Relaxed structures: PbHg2ZnTe4

In PbHg2ZnTe4, a fraction x of the Te atoms was replaced by S. Every composition used one cell of 8 atoms with 4 of these sites, and the atoms and the lattice relaxed.

PbHg2ZnTe4 (Pmm2), relaxed in rVV10 (Quantum ESPRESSO):
{"group": "Pmm2", "cell": {"a": 4.645, "b": 10.096, "c": 6.415}, "sites": [["Hg", "2h", 0.5, 0.2815, 0.5099], ["Pb", "1a", 0, 0, 0.9955], ["Te", "1c", 0.5, 0, 0.6744], ["Te", "1d", 0.5, 0.5, 0.7989], ["Te", "2g", 0, 0.2771, 0.2428], ["Zn", "1b", 0, 0.5, 0.0257]]}

PbHg2ZnTe4 (Pmm2), relaxed in PBE0 (our DFT code):
{"group": "Pmm2", "cell": {"a": 4.571, "b": 9.815, "c": 6.476}, "sites": [["Hg", "2h", 0.5, 0.2816, 0.5056], ["Pb", "1a", 0, 0, 0.9946], ["Te", "1c", 0.5, 0, 0.6795], ["Te", "1d", 0.5, 0.5, 0.7926], ["Te", "2g", 0, 0.2796, 0.2508], ["Zn", "1b", 0, 0.5, 0.0205]]}

PbHg2ZnTe4 (Pmm2), relaxed in optB88-vdW (CP2K):
{"group": "Pmm2", "cell": {"a": 4.653, "b": 10.123, "c": 6.45}, "sites": [["Hg", "2h", 0.5, 0.2831, 0.5096], ["Pb", "1a", 0, 0, 0.9919], ["Te", "1c", 0.5, 0, 0.673], ["Te", "1d", 0.5, 0.5, 0.8001], ["Te", "2g", 0, 0.2776, 0.2441], ["Zn", "1b", 0, 0.5, 0.0277]]}

PbHg2ZnTe3S (Pmm2), relaxed in PBEsol (our DFT code):
{"group": "Pmm2", "cell": {"a": 4.56, "b": 8.971, "c": 6.413}, "sites": [["Hg", "2h", 0.5, 0.2621, 0.5147], ["Pb", "1a", 0, 0, 0.9355], ["S", "1c", 0.5, 0, 0.6882], ["Te", "1d", 0.5, 0.5, 0.8017], ["Te", "2g", 0, 0.2613, 0.2587], ["Zn", "1b", 0, 0.5, 0.0278]]}

PbHg2ZnTe3S (Pmm2), relaxed in PBE0 (our DFT code):
{"group": "Pmm2", "cell": {"a": 4.593, "b": 9.045, "c": 6.5}, "sites": [["Hg", "2h", 0.5, 0.2606, 0.5131], ["Pb", "1a", 0, 0, 0.9375], ["S", "1c", 0.5, 0, 0.6919], ["Te", "1d", 0.5, 0.5, 0.7974], ["Te", "2g", 0, 0.2617, 0.26], ["Zn", "1b", 0, 0.5, 0.0269]]}

PbHg2ZnTe2S2 (Pmm2), unstable to distortion according to a learned potential, relaxed in PBEsol (our DFT code):
{"group": "Pmm2", "cell": {"a": 4.385, "b": 8.964, "c": 6.134}, "sites": [["Hg", "2h", 0.5, 0.2874, 0.5359], ["Pb", "1a", 0, 0, 0.9321], ["S", "1c", 0.5, 0, 0.6624], ["S", "1d", 0.5, 0.5, 0.814], ["Te", "2g", 0, 0.2672, 0.2573], ["Zn", "1b", 0, 0.5, 0.0053]]}

PbHg2ZnTe2S2 (Pmm2), unstable to distortion according to a learned potential, relaxed in rVV10 (Quantum ESPRESSO):
{"group": "Pmm2", "cell": {"a": 4.469, "b": 9.258, "c": 6.219}, "sites": [["Hg", "2h", 0.5, 0.2897, 0.5385], ["Pb", "1a", 0, 0, 0.9278], ["S", "1c", 0.5, 0, 0.659], ["S", "1d", 0.5, 0.5, 0.8193], ["Te", "2g", 0, 0.2649, 0.2529], ["Zn", "1b", 0, 0.5, 0.0111]]}

PbHg2ZnTe2S2 (Pmm2), unstable to distortion according to a learned potential, relaxed in PBE0 (our DFT code):
{"group": "Pmm2", "cell": {"a": 4.432, "b": 9.058, "c": 6.215}, "sites": [["Hg", "2h", 0.5, 0.2851, 0.5313], ["Pb", "1a", 0, 0, 0.9375], ["S", "1c", 0.5, 0, 0.6733], ["S", "1d", 0.5, 0.5, 0.8067], ["Te", "2g", 0, 0.2697, 0.259], ["Zn", "1b", 0, 0.5, 0.002]]}

PbHg2ZnTe2S2 (Pmm2), unstable to distortion according to a learned potential, relaxed in optB88-vdW (CP2K):
{"group": "Pmm2", "cell": {"a": 4.473, "b": 9.289, "c": 6.223}, "sites": [["Hg", "2h", 0.5, 0.2897, 0.5391], ["Pb", "1a", 0, 0, 0.9276], ["S", "1c", 0.5, 0, 0.6583], ["S", "1d", 0.5, 0.5, 0.8192], ["Te", "2g", 0, 0.2663, 0.2534], ["Zn", "1b", 0, 0.5, 0.01]]}

PbHg2ZnTeS3 (Pmm2), relaxed in PBEsol (our DFT code):
{"group": "Pmm2", "cell": {"a": 4.246, "b": 8.828, "c": 5.955}, "sites": [["Hg", "2h", 0.5, 0.2627, 0.4899], ["Pb", "1a", 0, 0, 0.9844], ["S", "1c", 0.5, 0, 0.6845], ["S", "2g", 0, 0.2747, 0.2492], ["Te", "1d", 0.5, 0.5, 0.7961], ["Zn", "1b", 0, 0.5, 0.0568]]}

PbHg2ZnTeS3 (Pmm2), relaxed in PBE0 (our DFT code):
{"group": "Pmm2", "cell": {"a": 4.274, "b": 8.876, "c": 6.054}, "sites": [["Hg", "2h", 0.5, 0.2634, 0.4897], ["Pb", "1a", 0, 0, 0.9818], ["S", "1c", 0.5, 0, 0.6859], ["S", "2g", 0, 0.2743, 0.2511], ["Te", "1d", 0.5, 0.5, 0.7938], ["Zn", "1b", 0, 0.5, 0.0569]]}

PbHg2ZnS4 (Pmm2), relaxed in PBEsol (our DFT code):
{"group": "Pmm2", "cell": {"a": 4.09, "b": 8.893, "c": 5.577}, "sites": [["Hg", "2h", 0.5, 0.2797, 0.5084], ["Pb", "1a", 0, 0, 0.0048], ["S", "1c", 0.5, 0, 0.6747], ["S", "1d", 0.5, 0.5, 0.7988], ["S", "2g", 0, 0.2853, 0.2435], ["Zn", "1b", 0, 0.5, 0.018]]}

PbHg2ZnS4 (Pmm2), relaxed in rVV10 (Quantum ESPRESSO):
{"group": "Pmm2", "cell": {"a": 4.178, "b": 9.238, "c": 5.561}, "sites": [["Hg", "2h", 0.5, 0.2793, 0.5106], ["Pb", "1a", 0, 0, 0.0108], ["S", "1c", 0.5, 0, 0.6764], ["S", "1d", 0.5, 0.5, 0.7999], ["S", "2g", 0, 0.2844, 0.2353], ["Zn", "1b", 0, 0.5, 0.021]]}

PbHg2ZnS4 (Pmm2), relaxed in PBE0 (our DFT code):
{"group": "Pmm2", "cell": {"a": 4.122, "b": 8.946, "c": 5.675}, "sites": [["Hg", "2h", 0.5, 0.2806, 0.5057], ["Pb", "1a", 0, 0, 0.0028], ["S", "1c", 0.5, 0, 0.6796], ["S", "1d", 0.5, 0.5, 0.796], ["S", "2g", 0, 0.2855, 0.2462], ["Zn", "1b", 0, 0.5, 0.0178]]}

PbHg2ZnS4 (Pmm2), relaxed in optB88-vdW (CP2K):
{"group": "Pmm2", "cell": {"a": 4.183, "b": 9.255, "c": 5.573}, "sites": [["Hg", "2h", 0.5, 0.2812, 0.5105], ["Pb", "1a", 0, 0, 0.0068], ["S", "1c", 0.5, 0, 0.6732], ["S", "1d", 0.5, 0.5, 0.8028], ["S", "2g", 0, 0.2851, 0.2369], ["Zn", "1b", 0, 0.5, 0.0224]]}
